Relaxed structures: MgZn2

Biaxial strain was applied to MgZn2 in the (001) plane. Positive strain is tensile. Indices refer to the conventional cell of the ordered crystal (C2/c). On the hexagonal axes of the simpler crystal in which Mg and Zn aren't told apart, (001) is of the type {0001}. The atoms and the rest of the lattice relaxed, so that the only stress is the imposed one.

MgZn2 (C2/c), relaxed in PBEsol (Quantum ESPRESSO) (doubtful):
{"group": "C2/c", "cell": {"a": 8.39, "b": 4.734, "c": 5.727, "beta": 122.59}, "sites": [["Mg", "4e", 0, 0.0789, 0.75], ["Zn", "8f", 0.1637, 0.4238, 0.2317]]}

MgZn2 (C2/c), relaxed in WC (SIESTA):
{"group": "C2/c", "cell": {"a": 8.284, "b": 4.794, "c": 5.585, "beta": 121.7}, "sites": [["Mg", "4e", 0, 0.0902, 0.75], ["Zn", "8f", 0.1638, 0.4165, 0.2447]]}

MgZn2 (C2/c), +0.5% biaxial strain in the (001) plane, relaxed in r2SCAN (VASP):
{"group": "C2/c", "cell": {"a": 8.517, "b": 4.767, "c": 5.758, "beta": 122.9}, "sites": [["Mg", "4e", 0, 0.076, 0.75], ["Zn", "8f", 0.1641, 0.4262, 0.2281]]}

MgZn2 (C2/c), +0.5% biaxial strain in the (001) plane, relaxed in PBEsol (Quantum ESPRESSO) (doubtful):
{"group": "C2/c", "cell": {"a": 8.43, "b": 4.757, "c": 5.719, "beta": 122.82}, "sites": [["Mg", "4e", 0, 0.0791, 0.75], ["Zn", "8f", 0.1638, 0.4238, 0.2318]]}

MgZn2 (C2/c), +0.5% biaxial strain in the (001) plane, relaxed in WC (SIESTA):
{"group": "C2/c", "cell": {"a": 8.319, "b": 4.818, "c": 5.582, "beta": 121.91}, "sites": [["Mg", "4e", 0, 0.0908, 0.75], ["Zn", "8f", 0.164, 0.4163, 0.2447]]}

MgZn2 (C2/c), +1% biaxial strain in the (001) plane, relaxed in r2SCAN (VASP):
{"group": "C2/c", "cell": {"a": 8.56, "b": 4.791, "c": 5.753, "beta": 123.15}, "sites": [["Mg", "4e", 0, 0.0764, 0.75], ["Zn", "8f", 0.1643, 0.4263, 0.2283]]}

MgZn2 (C2/c), +1% biaxial strain in the (001) plane, relaxed in PBEsol (Quantum ESPRESSO) (doubtful):
{"group": "C2/c", "cell": {"a": 8.472, "b": 4.781, "c": 5.715, "beta": 123.08}, "sites": [["Mg", "4e", 0, 0.0794, 0.75], ["Zn", "8f", 0.1639, 0.4238, 0.2318]]}

MgZn2 (C2/c), +1% biaxial strain in the (001) plane, relaxed in WC (SIESTA):
{"group": "C2/c", "cell": {"a": 8.36, "b": 4.842, "c": 5.573, "beta": 122.15}, "sites": [["Mg", "4e", 0, 0.0912, 0.75], ["Zn", "8f", 0.1639, 0.4167, 0.245]]}

MgZn2 (C2/c), +1.5% biaxial strain in the (001) plane, relaxed in r2SCAN (VASP) (doubtful: two programs disagree under PBEsol):
{"group": "C2/c", "cell": {"a": 8.602, "b": 4.814, "c": 5.745, "beta": 123.4}, "sites": [["Mg", "4e", 0, 0.0753, 0.75], ["Zn", "8f", 0.1646, 0.4278, 0.227]]}

MgZn2 (C2/c), +1.5% biaxial strain in the (001) plane, relaxed in PBEsol (Quantum ESPRESSO) (doubtful: two programs disagree under PBEsol):
{"group": "C2/c", "cell": {"a": 8.514, "b": 4.805, "c": 5.709, "beta": 123.31}, "sites": [["Mg", "4e", 0, 0.0796, 0.75], ["Zn", "8f", 0.164, 0.4239, 0.2318]]}

MgZn2 (C2/c), +1.5% biaxial strain in the (001) plane, relaxed in WC (SIESTA):
{"group": "C2/c", "cell": {"a": 8.401, "b": 4.866, "c": 5.564, "beta": 122.39}, "sites": [["Mg", "4e", 0, 0.0922, 0.75], ["Zn", "8f", 0.1636, 0.4158, 0.2462]]}

MgZn2 (C2/c), +1.5% biaxial strain in the (001) plane, other dimensions held, relaxed in r2SCAN (VASP):
{"group": "C2/c", "cell": {"a": 8.602, "b": 4.814, "c": 5.786, "beta": 123.03}, "sites": [["Mg", "4e", 0, 0.0736, 0.75], ["Zn", "8f", 0.1645, 0.4296, 0.2253]]}

MgZn2 (C2/c), +1.5% biaxial strain in the (001) plane, other dimensions held, relaxed in PBEsol (Quantum ESPRESSO) (doubtful):
{"group": "C2/c", "cell": {"a": 8.514, "b": 4.805, "c": 5.75, "beta": 122.96}, "sites": [["Mg", "4e", 0, 0.078, 0.75], ["Zn", "8f", 0.1637, 0.4254, 0.2299]]}

MgZn2 (C2/c), +1.5% biaxial strain in the (001) plane, other dimensions held, relaxed in WC (SIESTA):
{"group": "C2/c", "cell": {"a": 8.401, "b": 4.866, "c": 5.609, "beta": 122.05}, "sites": [["Mg", "4e", 0, 0.0911, 0.75], ["Zn", "8f", 0.1633, 0.4167, 0.245]]}
